YVS4 (I41/a)

YVS4 was derived from YVO4 (I41/a) by replacing O by S.

HSE06: hybrid DFT (VASP), gave the structure
r2SCAN: meta-GGA DFT (VASP), relaxed for itself
PBEsol+U: local-orbital DFT (SIESTA; U = 3 eV on V 3d), at the HSE06 geometry
PET-OMAD-S: machine-learned potential, relaxed for itself

Computing times, on virtual CPUs of a shared AMD EPYC server
Method | k-points | One run
HSE06 (VASP) | 3×3×3 | not given
r2SCAN (VASP) | 5×5×5 | not given
PBEsol+U (SIESTA) | 5×5×5 | 79 s on 4 CPUs
revTPSS (VASP) | 5×5×5 | not given
TASK (VASP) | 5×5×5 | not given
r2SCANh (VASP) | 3×3×3 | not given
PET-OMAD-S | n/a | under 1 s on 1 CPU
PBEsol+DMFT (w2dynamics) | 6×6×6 | not given
One run is the wall time to compute the 12-atom cell from scratch, at fixed geometry with those k-points, plus any analysis of its bands, orbitals and charges, which differs between methods. Semilocal runs correct the energies, forces and stresses of HSE06 (VASP) for a coarse k-mesh, and a single run's time leaves them out. DMFT's k-points and times are for primitive cells, which can have fewer atoms, and one run covers its bands and all the iterations of its loop.

The formation energy's elemental references include the S8 molecule. The HSE06 k-mesh is coarse, which can put its gap about 0.05 eV off.

Tetragonal, I41/a (No. 88, origin choice 1), with a = 6.069 Å, c = 14.020 Å
S 16f (0.233, 0.358, 0.0789)
V 4b (0, 0, 1/2)
Y 4a (0, 0, 0)

Y has 8 S at 2.82 to 2.91 Å; V has 4 S at 2.14 Å.

At 0 K, PET-OMAD-S finds almost no stiffness against one strain.

Property | HSE06 | r2SCAN | PBEsol+U | PET-OMAD-S
Band gap (eV) | 1.36 | 0.67 | 0.70 | n/a
Formation energy (eV/atom) | −1.234 | −1.352 | n/a | n/a
Volume per atom (Å³) | 21.52 | 21.75 | n/a | 20.82
Harmonic-mean electron mass (m_e) | 1.304 | 1.423 | n/a | n/a
Harmonic-mean hole mass (m_e) | 1.51 | 1.36 | n/a | n/a

In HSE06 the gap is direct; the valence edge is mainly S p; the conduction edge is mainly V d. Dynamical mean-field theory (PBEsol+DMFT in w2dynamics; U = 4.9 eV and J = 0.64 eV on V d; a static U of 3 eV on S p) describes the paramagnet at 600 K. Such results depend on U and J, and a gap is typically 0.6 eV off. The paramagnet is an insulator, whose states are 10% V d just below the gap and 66% just above. It has a gap of about 0.5 eV and no large unscreened d moment.